La2Ag4MgCd (P4/mmm)

La2Ag4MgCd was derived from LaAg2In (Fm-3m) by replacing 50% of the In by Mg in an ordered pattern, then replacing In by Cd.

How was it computed?
r2SCAN: meta-GGA DFT (our DFT code), gave the structure
PBE: plane-wave DFT (our DFT code), relaxed for itself
PET-MAD-S 1.6: machine-learned potential, relaxed for itself

Computing times, on virtual CPUs of a shared Intel Xeon (Granite Rapids) server
Method | k-points | One run
r2SCAN (our DFT code) | 7×7×5 | 38 s on 1 CPU
r2SCAN (VASP) | 7×7×5 | not given
PBE (our DFT code) | 7×7×5 | 22 s on 1 CPU
PET-MAD-S 1.6 | n/a | under 1 s on 1 CPU
One run is the wall time to compute the 8-atom cell from scratch, at fixed geometry with those k-points, plus any analysis of its bands, orbitals and charges, which differs between methods.

The density of states is a broadened average over interpolated bands, and can be 20% or more from the value at the Fermi level itself.

Where are the atoms?
data_La2Ag4MgCd
_symmetry_space_group_name_H-M 'P4/mmm'
_symmetry_Int_Tables_number 123
_cell_length_a 5.102
_cell_length_b 5.102
_cell_length_c 7.223
_cell_angle_alpha 90
_cell_angle_beta 90
_cell_angle_gamma 90
loop_
_atom_site_label
_atom_site_fract_x
_atom_site_fract_y
_atom_site_fract_z
Ag1 0 0.5 0.2468
Mg1 0 0 0
Cd1 0.5 0.5 0.5
La1 0 0 0.5
La2 0.5 0.5 0

What is known of its stability?
At 0 K, PET-MAD-S 1.6 finds it unstable, with imaginary vibration at the zone centre (down to 25i cm⁻¹).

What does the calculation predict?
Property | r2SCAN | PBE | PET-MAD-S 1.6
Formation energy (eV/atom) | −0.260 | −0.281 | −0.279
Volume per atom (Å³) | 23.50 | 23.98 | 23.32
Bulk modulus (GPa) | n/a | n/a | 59
Density of states at E_F (states/eV per atom) | 0.94 | 0.97 | n/a

It has no band gap in r2SCAN, and the states at the Fermi level are mainly La d and Ag p.